Computed properties of RuPdZnGa (Pmmm)

The starting structure is a calculated one from the Alexandria database (agm005188377).

Structure relaxed by r2SCAN in our DFT code. Relaxed separately: PBEsol (our DFT code).

Computing times, on virtual CPUs of a shared AMD EPYC server
Method | k-points | One run
r2SCAN (our DFT code) | 12×9×9 | 43 s on 1 CPU
PBEsol (our DFT code) | 12×9×9 | 29 s on 1 CPU
TPSS (VASP) | 12×9×9 | not given
HSE06 (our DFT code) | 10×7×7 | 48 s on 2 CPUs
HISS (our DFT code) | 10×7×7 | 58 s on 2 CPUs
PBEsol+DMFT (w2dynamics) | 16×12×12 | not given
One run is the wall time to compute the 4-atom cell from scratch, at fixed geometry with those k-points, plus any analysis of its bands, orbitals and charges, which differs between methods. DMFT's k-points and times are for primitive cells, which can have fewer atoms, and one run covers its bands and all the iterations of its loop.

The plasma energy is the unscreened one, from the bands' slopes on the Fermi surface, which was sampled on a fine grid of its own, and not on the k-mesh. It is not the plasmon's energy, which is shifted by transitions between bands. Among metals that have been measured, Drude fits to optical data mostly come within 10% of such values for simple and noble metals. They are up to about 40% lower for transition metals and their compounds, and lower still for strongly correlated ones. The mean over directions is a root mean square. The resistivity is only the part that phonons cause in a perfect, ordered crystal, by the Boltzmann equation with harmonic phonons and no thermal expansion. In tests, half of 74 compounds measured 1.1 to 2 times r2SCAN's value, or 1.2 to 2.1 times PBEsol's, in part from their defects. A quarter measured more, carbides often several times as much, and a few about a third less than was computed. The mean over directions is the inverse of the mean conductivity, and is near a polycrystal's value.

The crystal is orthorhombic (Pmmm). Its primitive cell in fractional coordinates:
a, b, c = 3.112, 4.138, 4.251 Å; α, β, γ = 90°, 90°, 90°
Zn 0.5 0 0.5
Ga 0.5 0.5 0
Ru 0 0 0
Pd 0 0.5 0.5

At 0 K, r2SCAN finds no imaginary vibration in a supercell of 144 atoms.

Property | r2SCAN | PBEsol
Formation energy (eV/atom) | −0.447 | −0.427
Volume per atom (Å³) | 13.69 | 13.52
Resistivity from phonons at 300 K (mean over directions), in μΩ cm | 6.63 | 7.14
Drude plasma energy (mean over directions), in eV | 5.15 | 5.06

It has no band gap in r2SCAN, and the states at the Fermi level are mainly Ru d. It has none in HSE06 or HISS either. Dynamical mean-field theory (PBEsol+DMFT in w2dynamics; U = 4.7 eV and J = 0.62 eV on Ru d) describes the paramagnet at 600 K. Such results depend on U and J. The paramagnet is a Fermi liquid. It has a mass enhancement of 1.2 and no large unscreened d moment.